Relaxed structures: CuMnO2

Hydrostatic pressure was applied to CuMnO2. The atoms and the lattice relaxed at each pressure.

CuMnO2 (P-1), spin-polarized, relaxed in r2SCAN (VASP):
{"group": "P-1", "cell": {"a": 2.878, "b": 3.13, "c": 5.887, "alpha": 102.15, "beta": 90.32, "gamma": 117.02}, "sites": [["Cu", "1f", 0.5, 0, 0.5], ["Mn", "1a", 0, 0, 0], ["O", "2i", 0.4062, 0.8127, 0.1798]]}

CuMnO2 (P-1), at 1.5 GPa, spin-polarized, relaxed in r2SCAN (VASP):
{"group": "P-1", "cell": {"a": 2.869, "b": 3.104, "c": 5.877, "alpha": 101.9, "beta": 90.35, "gamma": 117.09}, "sites": [["Cu", "1f", 0.5, 0, 0.5], ["Mn", "1a", 0, 0, 0], ["O", "2i", 0.4052, 0.8103, 0.1803]]}

CuMnO2 (P-1), at 1.5 GPa, spin-polarized, relaxed in PBE (VASP):
{"group": "P-1", "cell": {"a": 2.878, "b": 3.147, "c": 5.922, "alpha": 101.9, "beta": 90.37, "gamma": 116.74}, "sites": [["Cu", "1f", 0.5, 0, 0.5], ["Mn", "1a", 0, 0, 0], ["O", "2i", 0.4072, 0.8145, 0.1799]]}

CuMnO2 (P-1), at 3 GPa, spin-polarized, relaxed in r2SCAN (VASP):
{"group": "P-1", "cell": {"a": 2.86, "b": 3.082, "c": 5.872, "alpha": 101.79, "beta": 90.37, "gamma": 117.23}, "sites": [["Cu", "1f", 0.5, 0, 0.5], ["Mn", "1a", 0, 0, 0], ["O", "2i", 0.4047, 0.8092, 0.1807]]}

CuMnO2 (P-1), at 3 GPa, spin-polarized, relaxed in PBE (VASP):
{"group": "P-1", "cell": {"a": 2.869, "b": 3.114, "c": 5.914, "alpha": 101.68, "beta": 90.43, "gamma": 116.85}, "sites": [["Cu", "1f", 0.5, 0, 0.5], ["Mn", "1a", 0, 0, 0], ["O", "2i", 0.406, 0.8115, 0.1804]]}

CuMnO2 (P-1), at 4.5 GPa, spin-polarized, relaxed in r2SCAN (VASP):
{"group": "P-1", "cell": {"a": 2.851, "b": 3.06, "c": 5.863, "alpha": 101.56, "beta": 90.4, "gamma": 117.27}, "sites": [["Cu", "1f", 0.5, 0, 0.5], ["Mn", "1a", 0, 0, 0], ["O", "2i", 0.4039, 0.8072, 0.1812]]}
